Relaxed structures from a DFT study of interstitial Ta in BN (P63/mmc)

They can include metastable forms and reference structures, such as a clean host or a free molecule. Learned potentials proposed many of the starting structures, and made any amorphous part.

A periodic cell (B100N100Ta, charge -1), relaxed in r2SCAN+rVV10:
201
Lattice="12.5026 0 0 6.2513 10.8276 0 0 0 13.0573" pbc="T T T"
N 6.251 0.722 1.616
B 4.997 1.44 1.615
B 7.506 1.44 1.616
N 5 2.886 1.595
N 7.503 2.886 1.594
B 3.746 3.607 1.615
B 6.251 3.609 1.587
B 8.756 3.606 1.613
N 3.751 5.052 1.615
N 6.251 5.054 1.594
N 8.752 5.052 1.613
B 5 5.779 1.616
B 7.502 5.779 1.613
B 10.003 5.775 1.634
B 15.002 5.775 1.636
N 12.503 7.218 1.648
B 12.503 10.104 1.637
N 3.748 0.719 1.661
N 8.754 0.719 1.666
B 2.494 1.439 1.698
B 10.009 1.439 1.702
N 2.497 2.886 1.661
N 10.006 2.886 1.661
B 11.256 3.618 1.707
B 13.749 3.618 1.708
N 11.252 5.06 1.656
N 13.754 5.059 1.657
B 12.503 5.777 1.654
N 5 7.221 1.666
N 7.503 7.222 1.66
N 10.008 7.214 1.655
N 14.998 7.214 1.658
B 6.251 7.947 1.701
B 8.762 7.938 1.706
B 11.255 7.939 1.654
B 13.751 7.939 1.655
B 16.244 7.939 1.712
N 11.259 9.381 1.657
N 13.747 9.381 1.659
B 10.008 10.097 1.707
B 14.997 10.098 1.713
B 12.503 1.475 1.81
N 12.503 2.924 1.808
N 8.785 9.365 1.804
N 16.222 9.366 1.816
B 7.53 10.089 1.802
B 17.477 10.089 1.829
N 1.247 0.719 1.893
N 11.255 0.719 1.9
N 6.251 9.386 1.897
B 1.249 0.721 4.945
B 3.75 0.722 4.917
B 6.251 0.722 4.903
B 8.753 0.722 4.919
B 11.254 0.721 4.946
N 2.501 1.444 4.928
N 5.001 1.444 4.904
N 7.501 1.444 4.904
N 10.002 1.444 4.93
B 2.5 2.886 4.918
B 5.001 2.887 4.897
B 7.502 2.887 4.897
B 10.002 2.887 4.918
B 12.503 2.886 4.933
N 3.751 3.609 4.904
N 6.251 3.609 4.893
N 8.751 3.609 4.903
N 11.252 3.609 4.926
N 13.753 3.609 4.926
B 3.751 5.053 4.903
B 6.251 5.053 4.897
B 8.752 5.053 4.902
B 11.252 5.052 4.911
B 13.753 5.052 4.912
N 5.001 5.774 4.904
N 7.501 5.774 4.903
N 10.002 5.774 4.907
N 12.502 5.774 4.91
N 15.003 5.774 4.908
B 5.002 7.219 4.918
B 7.501 7.219 4.917
B 10.001 7.218 4.911
B 12.503 7.218 4.907
B 15.004 7.218 4.913
N 6.251 7.939 4.929
N 8.752 7.939 4.925
N 11.252 7.94 4.91
N 13.753 7.94 4.911
N 16.253 7.939 4.927
B 6.252 9.385 4.946
B 8.751 9.384 4.932
B 11.252 9.384 4.911
B 13.754 9.384 4.913
B 16.255 9.385 4.935
N 10.002 10.106 4.925
N 12.502 10.106 4.908
N 15.003 10.106 4.928
N 12.502 1.444 4.96
N 7.502 10.105 4.959
N 17.503 10.105 4.961
N 1.251 0.722 8.096
N 3.751 0.721 8.13
N 6.251 0.722 8.148
N 8.751 0.721 8.129
N 11.252 0.722 8.094
B 2.499 1.443 8.123
B 5 1.443 8.145
B 7.502 1.443 8.144
B 10.003 1.443 8.121
B 12.503 1.442 8.11
N 2.5 2.888 8.131
N 5.001 2.887 8.146
N 7.502 2.887 8.145
N 10.002 2.888 8.129
N 12.502 2.888 8.127
B 3.75 3.609 8.145
B 6.251 3.609 8.149
B 8.753 3.609 8.144
B 11.253 3.608 8.138
B 13.752 3.608 8.139
N 3.75 5.053 8.148
N 6.251 5.053 8.145
N 8.752 5.053 8.148
B 5.001 5.775 8.144
B 7.502 5.776 8.144
N 5 7.218 8.129
N 7.502 7.218 8.129
B 6.251 7.942 8.121
B 8.751 7.941 8.138
B 16.254 7.941 8.137
N 6.251 9.383 8.094
N 8.752 9.384 8.127
N 16.253 9.383 8.125
B 7.5 10.106 8.11
B 10.001 10.105 8.138
B 15.004 10.105 8.137
B 17.505 10.106 8.109
N 11.252 5.053 8.152
N 13.753 5.053 8.153
B 10.002 5.775 8.153
B 12.502 5.774 8.159
B 15.003 5.775 8.154
N 10.002 7.218 8.152
N 12.503 7.218 8.163
N 15.003 7.218 8.152
B 11.252 7.94 8.159
B 13.753 7.94 8.158
N 11.253 9.383 8.152
N 13.752 9.383 8.152
B 12.502 10.105 8.153
B 11.225 0.737 11.229
N 12.501 1.441 11.159
N 9.97 1.461 11.24
N 6.251 7.904 11.243
B 6.251 9.353 11.235
N 7.498 10.106 11.162
N 17.505 10.107 11.152
B 1.277 0.737 11.256
B 3.756 0.73 11.349
B 8.746 0.729 11.343
N 2.532 1.461 11.254
B 2.51 2.888 11.35
B 9.992 2.888 11.345
B 5.005 7.209 11.345
B 7.497 7.209 11.346
B 6.251 0.723 11.42
N 5.008 1.446 11.399
N 7.495 1.446 11.397
B 5.003 2.888 11.402
B 7.499 2.888 11.401
B 12.502 2.88 11.355
N 3.756 3.613 11.399
N 6.251 3.609 11.408
N 8.746 3.613 11.399
N 11.25 3.605 11.392
N 13.754 3.605 11.395
B 11.252 5.048 11.441
B 13.753 5.047 11.442
B 3.752 5.052 11.42
B 6.251 5.05 11.401
B 8.75 5.052 11.42
N 5 5.768 11.398
N 7.502 5.768 11.399
N 10.002 5.774 11.441
N 15.003 5.774 11.442
B 9.997 7.22 11.441
B 15.008 7.22 11.441
N 8.748 7.94 11.393
N 16.257 7.94 11.393
B 8.746 9.387 11.355
B 11.248 9.386 11.441
B 13.757 9.386 11.44
B 16.259 9.387 11.354
N 9.999 10.108 11.394
N 12.502 10.105 11.441
N 15.005 10.108 11.391
N 12.502 5.773 11.461
B 12.503 7.218 11.469
N 11.251 7.94 11.461
N 13.754 7.94 11.461
Ta 18.744 10.824 13.054

A periodic cell (B100N100Ta, net moment 1 μB), relaxed in r2SCAN+rVV10:
201
Lattice="12.5026 0 0 6.2513 10.8276 0 0 0 13.0573" pbc="T T T"
Ta 12.502 0.002 0.001
N 6.253 0.722 1.625
B 5.003 1.443 1.629
B 7.502 1.443 1.63
N 5.002 2.887 1.612
N 7.503 2.887 1.612
B 3.752 3.609 1.629
B 6.252 3.609 1.606
B 8.753 3.609 1.629
N 3.752 5.053 1.624
N 6.253 5.053 1.612
N 8.753 5.052 1.623
B 5.002 5.774 1.63
B 7.503 5.774 1.629
B 10.004 5.775 1.639
B 15.004 5.775 1.641
N 12.504 7.218 1.643
B 12.504 10.105 1.641
N 3.752 0.72 1.671
N 8.753 0.72 1.672
B 2.511 1.449 1.715
B 9.994 1.449 1.715
N 2.5 2.888 1.671
N 10.005 2.888 1.67
B 11.254 3.621 1.703
B 13.753 3.621 1.703
N 11.252 5.059 1.654
N 13.755 5.059 1.655
B 12.504 5.777 1.652
N 5.001 7.219 1.672
N 7.504 7.219 1.671
N 10.008 7.214 1.654
N 14.999 7.214 1.655
B 6.252 7.929 1.715
B 8.764 7.935 1.702
B 11.256 7.939 1.652
B 13.751 7.939 1.653
B 16.244 7.935 1.704
N 11.26 9.382 1.655
N 13.748 9.382 1.656
B 10.013 10.099 1.703
B 14.994 10.099 1.704
N 1.253 0.723 1.848
N 11.252 0.723 1.849
B 12.504 1.482 1.808
N 12.504 2.922 1.78
N 6.253 9.382 1.847
N 8.783 9.367 1.78
N 16.225 9.367 1.781
B 7.536 10.086 1.807
B 17.471 10.086 1.807
B 1.25 0.722 4.943
B 3.751 0.722 4.92
B 6.252 0.722 4.908
B 8.752 0.722 4.92
B 11.253 0.722 4.943
N 2.501 1.444 4.926
N 5.001 1.444 4.907
N 7.501 1.444 4.907
N 10.002 1.444 4.926
N 12.503 1.444 4.947
B 2.501 2.888 4.92
B 5.001 2.888 4.904
B 7.502 2.888 4.904
B 10.002 2.888 4.92
B 12.503 2.888 4.931
N 3.751 3.609 4.907
N 6.251 3.609 4.899
N 8.752 3.609 4.907
N 11.252 3.609 4.924
N 13.753 3.609 4.924
B 3.751 5.053 4.908
B 6.252 5.053 4.904
B 8.752 5.053 4.907
B 11.252 5.053 4.914
B 13.753 5.053 4.914
N 5.001 5.774 4.907
N 7.502 5.774 4.907
N 10.002 5.775 4.91
N 12.503 5.775 4.911
N 15.003 5.775 4.91
B 5.001 7.218 4.92
B 7.502 7.218 4.92
B 10.002 7.218 4.914
B 12.503 7.218 4.91
B 15.003 7.218 4.914
N 6.251 7.94 4.926
N 8.752 7.94 4.924
N 11.252 7.94 4.911
N 13.753 7.94 4.912
N 16.253 7.94 4.924
B 6.252 9.384 4.943
B 8.752 9.384 4.931
B 11.253 9.384 4.914
B 13.753 9.384 4.914
B 16.253 9.384 4.931
N 7.502 10.105 4.947
N 10.003 10.106 4.924
N 12.503 10.106 4.91
N 15.003 10.106 4.924
N 17.503 10.105 4.947
N 1.25 0.722 8.11
N 3.751 0.722 8.133
N 6.251 0.722 8.148
N 8.751 0.722 8.134
N 11.252 0.722 8.11
B 2.5 1.444 8.126
B 5.001 1.444 8.143
B 7.501 1.444 8.143
B 10.002 1.444 8.127
B 12.502 1.444 8.115
N 2.5 2.888 8.134
N 5.001 2.888 8.146
N 7.501 2.888 8.146
N 10.002 2.888 8.134
N 12.502 2.888 8.132
B 3.75 3.609 8.143
B 6.251 3.609 8.148
B 8.751 3.609 8.144
B 11.252 3.61 8.138
B 13.753 3.61 8.138
N 3.75 5.053 8.148
N 6.251 5.053 8.146
N 8.752 5.053 8.148
B 5.001 5.775 8.143
B 7.501 5.775 8.143
N 5 7.218 8.134
N 7.502 7.218 8.134
B 6.251 7.94 8.126
B 8.752 7.94 8.137
B 16.253 7.94 8.137
N 6.251 9.384 8.11
N 8.752 9.384 8.131
N 16.253 9.384 8.131
B 7.501 10.106 8.114
B 10.002 10.106 8.137
B 12.502 10.106 8.15
B 15.002 10.106 8.137
B 17.503 10.106 8.114
N 11.252 5.053 8.151
N 13.753 5.053 8.15
B 10.002 5.775 8.15
B 12.502 5.775 8.154
B 15.003 5.775 8.15
N 10.002 7.218 8.15
N 12.502 7.219 8.159
N 15.003 7.218 8.15
B 11.252 7.94 8.154
B 13.752 7.94 8.154
N 11.252 9.384 8.15
N 13.752 9.384 8.15
B 11.217 0.742 11.25
N 12.501 1.446 11.209
B 6.25 9.346 11.249
N 7.502 10.105 11.209
N 17.5 10.105 11.209
B 1.282 0.742 11.25
N 2.529 1.461 11.276
N 9.971 1.462 11.278
B 12.501 2.899 11.343
N 6.25 7.907 11.277
B 8.76 9.379 11.342
B 16.243 9.379 11.343
B 3.759 0.729 11.353
B 6.25 0.723 11.417
B 8.74 0.729 11.354
N 5.006 1.446 11.402
N 7.494 1.446 11.402
B 2.51 2.893 11.353
B 5.002 2.889 11.405
B 7.497 2.889 11.405
B 9.99 2.893 11.355
N 3.754 3.614 11.402
N 6.25 3.61 11.415
N 8.745 3.614 11.403
N 11.249 3.609 11.387
N 13.753 3.609 11.386
B 3.75 5.053 11.417
B 6.25 5.05 11.405
B 8.75 5.053 11.418
B 11.251 5.054 11.429
B 13.752 5.053 11.428
N 4.998 5.769 11.402
N 7.501 5.769 11.403
N 10.001 5.776 11.434
N 12.501 5.775 11.446
N 15.001 5.775 11.433
B 5.001 7.207 11.354
B 7.499 7.207 11.355
B 10.001 7.219 11.429
B 15.002 7.218 11.428
N 8.749 7.94 11.386
N 11.25 7.941 11.445
N 13.752 7.941 11.446
N 16.253 7.94 11.386
B 11.251 9.385 11.428
B 13.751 9.385 11.428
N 10.001 10.108 11.385
N 12.501 10.106 11.433
N 15.002 10.108 11.386
B 12.501 7.219 11.451

A periodic cell (B100N100Ta, charge +2, net moment 3 μB), relaxed in r2SCAN+rVV10:
201
Lattice="12.5026 0 0 6.2513 10.8276 0 0 0 13.0573" pbc="T T T"
Ta 0 0 0.002
N 6.252 0.723 1.63
B 5.006 1.447 1.644
B 7.497 1.447 1.643
N 5.001 2.887 1.621
N 7.503 2.887 1.617
B 6.252 3.609 1.615
B 8.747 3.612 1.641
N 3.752 5.053 1.64
N 6.252 5.053 1.62
N 8.752 5.052 1.627
B 5.002 5.769 1.649
B 7.502 5.769 1.641
B 10.002 5.774 1.645
N 12.503 7.218 1.643
B 12.503 10.107 1.646
N 3.75 0.722 1.692
N 8.754 0.721 1.692
B 2.525 1.457 1.744
B 9.979 1.457 1.742
N 2.5 2.886 1.698
N 10.004 2.886 1.691
B 3.757 3.612 1.65
B 11.246 3.622 1.74
B 13.76 3.623 1.745
N 11.252 5.054 1.662
N 13.754 5.054 1.67
B 12.503 5.777 1.664
B 15.005 5.774 1.657
N 5.002 7.22 1.697
N 7.502 7.22 1.69
N 10.003 7.217 1.657
N 15.003 7.217 1.669
B 6.252 7.913 1.742
B 8.76 7.928 1.735
B 11.255 7.939 1.658
B 13.751 7.939 1.664
B 16.246 7.928 1.745
N 11.254 9.385 1.658
N 13.752 9.385 1.662
B 10.017 10.105 1.736
B 14.989 10.105 1.74
N 1.242 0.717 1.845
N 11.261 0.717 1.844
N 12.503 2.907 1.845
N 6.252 9.394 1.844
N 8.769 9.374 1.839
N 16.238 9.374 1.845
B 12.503 1.493 1.959
B 7.544 10.081 1.957
B 17.462 10.082 1.959
B 3.752 0.722 4.93
B 6.251 0.721 4.912
B 8.749 0.722 4.924
N 2.499 1.444 4.932
N 5 1.444 4.911
N 7.501 1.443 4.905
N 10.002 1.444 4.924
N 12.501 1.444 4.94
B 2.501 2.89 4.932
B 5 2.888 4.911
B 7.5 2.888 4.905
B 10.001 2.89 4.925
B 12.502 2.893 4.943
N 3.75 3.61 4.914
N 6.25 3.609 4.899
N 8.751 3.609 4.905
N 11.251 3.61 4.928
N 13.752 3.61 4.932
B 3.749 5.053 4.917
B 6.251 5.052 4.907
B 8.752 5.053 4.909
B 11.252 5.055 4.92
B 13.752 5.055 4.924
N 5 5.775 4.91
N 7.501 5.775 4.906
N 10.002 5.775 4.909
N 12.502 5.776 4.914
N 15.002 5.775 4.916
B 4.999 7.216 4.928
B 7.503 7.216 4.926
B 10.004 7.218 4.919
B 12.502 7.219 4.914
B 15.001 7.218 4.922
N 6.251 7.941 4.927
N 8.752 7.94 4.926
N 11.252 7.941 4.912
N 13.752 7.94 4.913
N 16.252 7.94 4.928
B 8.755 9.382 4.941
B 11.253 9.383 4.92
B 13.751 9.383 4.92
B 16.249 9.381 4.94
N 7.501 10.106 4.939
N 10.002 10.106 4.928
N 12.502 10.105 4.911
N 15.002 10.105 4.926
N 17.503 10.106 4.937
B 1.252 0.724 4.954
B 11.249 0.723 4.951
B 6.251 9.381 4.952
N 1.251 0.722 8.121
N 3.752 0.723 8.133
N 6.252 0.723 8.148
N 8.752 0.722 8.13
N 11.253 0.722 8.119
B 2.505 1.446 8.118
B 5.003 1.445 8.139
B 7.501 1.445 8.138
B 9.999 1.446 8.117
B 12.503 1.446 8.107
N 2.502 2.888 8.13
N 5.002 2.888 8.145
N 7.502 2.887 8.147
N 10.002 2.888 8.132
N 12.503 2.887 8.131
B 3.753 3.61 8.136
B 6.252 3.609 8.144
B 8.75 3.61 8.14
B 11.251 3.612 8.133
B 13.755 3.612 8.13
N 3.752 5.053 8.143
N 6.252 5.052 8.144
N 8.752 5.053 8.15
N 13.754 5.053 8.148
B 5.002 5.773 8.134
B 7.502 5.773 8.138
B 10.002 5.775 8.149
B 15.004 5.774 8.142
N 5.002 7.218 8.126
N 7.502 7.218 8.13
N 15.004 7.218 8.145
B 6.252 7.935 8.115
B 8.753 7.938 8.134
B 13.753 7.94 8.148
B 16.253 7.938 8.126
N 6.253 9.383 8.118
N 8.752 9.384 8.134
N 13.753 9.384 8.148
N 16.255 9.384 8.126
B 7.505 10.105 8.108
B 10.005 10.106 8.134
B 12.503 10.107 8.146
B 15.001 10.106 8.128
B 17.502 10.104 8.104
N 11.253 5.053 8.153
B 12.503 5.775 8.151
N 10.003 7.218 8.154
N 12.503 7.219 8.159
B 11.253 7.94 8.153
N 11.253 9.384 8.153
B 1.293 0.747 11.099
B 11.209 0.747 11.101
B 6.251 9.335 11.099
N 12.502 1.433 11.214
N 2.517 1.454 11.214
N 9.984 1.454 11.219
N 6.251 7.921 11.213
N 7.492 10.111 11.214
N 17.512 10.111 11.213
B 3.765 0.723 11.318
B 8.736 0.723 11.322
B 2.508 2.9 11.314
B 9.993 2.9 11.323
B 12.502 2.914 11.316
B 4.994 7.205 11.313
B 7.508 7.206 11.319
B 8.774 9.371 11.317
B 16.23 9.371 11.315
B 6.251 0.721 11.412
N 5.002 1.444 11.396
N 7.499 1.444 11.4
B 5.003 2.889 11.394
B 7.499 2.889 11.4
N 3.751 3.611 11.389
N 6.25 3.61 11.415
N 8.751 3.611 11.402
N 11.252 3.608 11.369
N 13.751 3.608 11.361
B 3.749 5.054 11.402
B 6.251 5.051 11.394
B 8.753 5.054 11.414
B 11.252 5.059 11.417
B 13.752 5.059 11.409
N 4.999 5.774 11.389
N 7.502 5.774 11.397
N 10.002 5.776 11.431
N 12.502 5.775 11.438
N 15.001 5.776 11.418
B 10.007 7.217 11.418
B 12.502 7.219 11.443
B 14.997 7.216 11.408
N 8.75 7.942 11.368
N 11.251 7.941 11.441
N 13.752 7.941 11.437
N 16.254 7.942 11.36
B 11.256 9.381 11.416
B 13.748 9.381 11.415
N 9.999 10.107 11.366
N 12.502 10.105 11.429
N 15.004 10.107 11.366

A periodic cell (B48N48Ta, charge +3, net moment 2 μB), relaxed in HSE06:
97
Lattice="3.7508 -6.4965 6.5286 -7.5016 0 6.5286 -5.001 -8.662 0" pbc="T T T"
B -1.245 -5.056 1.639
B -2.468 -7.201 1.698
N -2.501 -5.775 1.674
B -3.742 -5.04 1.725
N -3.751 -3.608 1.685
N -1.25 -3.607 1.67
B -2.506 -2.9 1.723
B -0.001 -2.921 1.685
N -3.76 -7.952 1.769
N -6.236 -7.948 1.774
N -5.001 -5.758 1.813
N -2.515 -1.45 1.811
N 0.006 -1.428 1.76
B -5.001 -7.162 1.923
B -1.299 -0.748 1.922
B -3.698 -9.412 1.964
N 1.237 -5.044 4.725
B -3.76 -12.251 4.833
B -8.735 -7.941 4.82
B -0.024 -5.776 4.823
B -6.243 -3.623 4.818
B -4.975 -1.46 4.834
N -5.003 -11.546 4.894
N -2.5 -11.55 4.874
B -7.499 -10.109 4.916
B -5.002 -10.103 4.929
B -2.499 -10.099 4.92
N -8.756 -9.383 4.872
N -6.252 -9.383 4.911
N -3.75 -9.383 4.911
N -1.25 -9.384 4.924
B -6.249 -7.939 4.924
B -3.749 -7.937 4.941
B -1.258 -7.941 4.913
N -7.499 -7.218 4.877
N -5 -7.218 4.92
N -2.5 -7.218 4.927
N 0 -7.217 4.859
B -7.498 -5.775 4.866
B -4.998 -5.773 4.925
B -2.505 -5.775 4.928
N -6.25 -5.053 4.885
N -3.751 -5.051 4.935
N -1.253 -5.051 4.895
B -3.747 -3.613 4.919
B -1.255 -3.608 4.91
N -5.004 -2.883 4.869
N -2.503 -2.885 4.928
Ta 3.745 -6.495 6.526
N -6.25 -12.271 8.126
B -7.498 -11.548 8.143
B -5.006 -11.544 8.136
N -5.001 -10.106 8.119
B -6.247 -9.382 8.125
B -3.755 -9.383 8.129
N -6.253 -7.938 8.126
N -3.753 -7.938 8.134
B -7.495 -7.216 8.14
B -5.004 -7.219 8.113
B -2.504 -7.217 8.13
N -7.503 -5.773 8.129
N -5.003 -5.773 8.143
N -2.501 -5.773 8.143
B -6.253 -5.057 8.133
B -3.751 -5.053 8.124
B -1.254 -5.047 8.138
B -3.778 -13.696 8.22
N -3.748 -12.272 8.185
B -2.509 -11.533 8.236
N -7.499 -10.105 8.158
N -2.502 -10.103 8.169
B -8.729 -9.381 8.229
B -1.254 -9.382 8.188
N -8.753 -7.94 8.193
N -1.254 -7.938 8.178
B -0.018 -7.216 8.235
N 0.003 -5.774 8.184
N -6.253 -3.606 8.179
N -3.75 -3.61 8.159
B -4.993 -2.905 8.22
N -9.991 -10.112 8.327
B -7.453 -14.408 11.132
B -3.752 -7.996 11.13
B -5.055 -5.744 11.091
N -6.237 -13.705 11.243
N -3.752 -9.4 11.241
N -8.758 -13.73 11.293
B -6.246 -12.256 11.331
B -5.011 -10.116 11.328
N -4.992 -7.205 11.283
N -2.518 -7.208 11.281
B -8.753 -12.237 11.368
N -7.504 -11.549 11.384
N -5.001 -11.549 11.369
B -7.508 -10.101 11.414
N -6.252 -9.381 11.379
B -6.284 -7.955 11.355

A periodic cell (B48N48Ta, charge +2, net moment 3 μB), relaxed in HSE06:
97
Lattice="3.7508 -6.4965 6.5286 -7.5016 0 6.5286 -5.001 -8.662 0" pbc="T T T"
B -2.478 -7.207 1.721
N -2.502 -5.776 1.69
B -1.247 -5.055 1.65
B -3.745 -5.043 1.733
N -3.751 -3.608 1.689
N -1.249 -3.607 1.685
B -2.506 -2.896 1.73
B 0.001 -2.911 1.71
N -6.242 -7.944 1.824
N -3.76 -7.946 1.829
N -5.002 -5.754 1.82
N -2.518 -1.452 1.816
N 0 -1.432 1.825
B -3.705 -9.41 1.93
B -5.001 -7.167 1.934
B -1.294 -0.745 1.931
N 1.232 -5.041 4.715
B -3.762 -12.26 4.833
B -8.739 -7.938 4.825
B -0.017 -5.77 4.821
B -6.247 -3.622 4.818
B -4.979 -1.457 4.822
N -2.502 -11.551 4.87
N -5.004 -11.545 4.904
B -7.501 -10.109 4.927
B -5.003 -10.103 4.95
B -2.501 -10.102 4.926
N -8.755 -9.381 4.872
N -6.254 -9.382 4.94
N -3.75 -9.384 4.943
N -1.25 -9.383 4.923
B -6.25 -7.939 4.944
B -1.254 -7.94 4.913
N -7.499 -7.217 4.888
N -5 -7.218 4.945
N -2.5 -7.218 4.934
N 0.001 -7.215 4.853
B -7.501 -5.774 4.87
B -5 -5.774 4.933
B -2.505 -5.774 4.93
N -6.251 -5.055 4.889
N -3.753 -5.051 4.936
N -1.255 -5.051 4.896
B -3.749 -3.611 4.918
B -1.254 -3.608 4.915
N -5.005 -2.886 4.863
N -2.503 -2.886 4.934
B -3.749 -7.939 4.959
N -6.249 -12.271 8.12
B -7.498 -11.549 8.138
B -5.004 -11.545 8.136
N -5 -10.105 8.117
B -6.248 -9.383 8.124
B -3.753 -9.382 8.12
N -6.253 -7.939 8.119
N -3.753 -7.938 8.109
B -7.498 -7.216 8.141
B -5.004 -7.217 8.095
B -2.503 -7.218 8.111
N -7.503 -5.773 8.131
N -5.002 -5.773 8.111
N -2.5 -5.774 8.114
B -6.252 -5.055 8.128
B -3.75 -5.053 8.104
B -1.252 -5.048 8.127
N -3.749 -3.611 8.149
B -3.772 -13.701 8.232
N -3.748 -12.272 8.191
B -2.507 -11.535 8.236
N -7.498 -10.106 8.157
N -2.502 -10.102 8.165
B -8.735 -9.385 8.233
B -1.252 -9.382 8.184
N -8.754 -7.94 8.2
N -1.254 -7.939 8.166
B -0.014 -7.218 8.229
N 0.003 -5.775 8.183
N -6.252 -3.606 8.183
B -4.992 -2.898 8.221
N -9.983 -10.116 8.338
B -7.461 -14.412 11.123
B -3.752 -7.987 11.12
B -5.046 -5.748 11.124
N -8.753 -13.722 11.229
N -6.236 -13.706 11.238
N -3.751 -9.4 11.233
N -4.995 -7.212 11.225
N -2.509 -7.214 11.23
B -6.247 -12.262 11.324
B -8.754 -12.243 11.343
B -5.006 -10.114 11.32
B -6.277 -7.951 11.333
N -7.502 -11.549 11.368
N -5.002 -11.548 11.365
B -7.507 -10.101 11.403
N -6.251 -9.382 11.363
Ta -3.75 -6.494 13.049

A periodic cell (B48N48Ta, charge +1, net moment 2 μB), relaxed in HSE06:
97
Lattice="3.7508 -6.4965 6.5286 -7.5016 0 6.5286 -5.001 -8.662 0" pbc="T T T"
B -1.248 -5.056 1.636
B -2.481 -7.21 1.712
N -2.502 -5.776 1.667
B -3.752 -5.042 1.7
N -3.752 -3.604 1.672
N -1.251 -3.609 1.668
B -2.507 -2.892 1.714
B 0.001 -2.907 1.693
N -6.252 -7.947 1.82
N -3.75 -7.948 1.821
B -5.002 -7.176 1.778
N -5.001 -5.741 1.756
N -2.521 -1.453 1.797
N -0.001 -1.441 1.806
B -3.711 -9.401 1.891
B -1.29 -0.736 1.889
N 1.229 -5.038 4.728
B -3.761 -12.261 4.839
B -8.741 -7.938 4.828
B -0.015 -5.769 4.82
B -6.251 -3.622 4.842
B -4.985 -1.452 4.823
N -5.005 -11.545 4.907
N -2.503 -11.548 4.881
B -7.5 -10.106 4.923
B -5.004 -10.104 4.949
B -2.502 -10.101 4.929
N -8.753 -9.382 4.871
N -6.252 -9.381 4.946
N -3.752 -9.384 4.948
N -1.251 -9.381 4.925
B -6.25 -7.938 4.939
B -1.255 -7.938 4.91
N -7.499 -7.219 4.892
N -2.501 -7.216 4.929
N -0.002 -7.214 4.853
B -7.5 -5.777 4.878
B -5.002 -5.777 4.928
B -2.505 -5.772 4.921
N -6.251 -5.059 4.897
N -3.754 -5.053 4.928
N -1.256 -5.049 4.891
B -3.751 -3.611 4.914
B -1.255 -3.606 4.91
N -5.003 -2.885 4.874
N -2.504 -2.885 4.928
B -3.751 -7.939 4.953
N -4.999 -7.22 4.952
Ta -1.25 -15.156 6.528
N -6.25 -12.271 8.125
B -7.498 -11.55 8.143
B -5.002 -11.546 8.14
N -4.998 -10.105 8.126
B -6.247 -9.385 8.132
B -3.751 -9.379 8.126
N -6.251 -7.941 8.125
N -3.753 -7.937 8.102
B -7.497 -7.219 8.143
B -5.002 -7.218 8.1
B -2.503 -7.218 8.114
N -7.502 -5.776 8.128
N -5.001 -5.773 8.105
N -2.501 -5.775 8.108
B -6.251 -5.055 8.125
B -3.749 -5.052 8.105
B -1.253 -5.05 8.131
N -3.749 -3.611 8.147
B -3.769 -13.704 8.231
N -3.749 -12.271 8.18
B -2.501 -11.535 8.212
N -7.497 -10.107 8.163
N -2.502 -10.097 8.157
B -8.738 -9.388 8.234
B -1.253 -9.38 8.176
N -8.75 -7.942 8.201
N -1.254 -7.937 8.161
B -0.012 -7.218 8.226
N -0.001 -5.774 8.183
N -6.25 -3.608 8.172
B -4.993 -2.894 8.214
N -9.982 -10.118 8.326
B -7.463 -14.419 11.165
N -8.753 -13.716 11.248
N -5.002 -7.208 11.232
N -2.502 -7.209 11.233
B -5.043 -5.756 11.163
N -6.232 -13.703 11.257
B -6.246 -12.264 11.34
N -3.751 -9.416 11.298
B -3.751 -7.981 11.276
B -6.271 -7.946 11.341
B -8.754 -12.249 11.361
N -5.001 -11.553 11.382
N -7.502 -11.547 11.386
B -7.505 -10.1 11.417
B -5.001 -10.115 11.354
N -6.25 -9.381 11.387
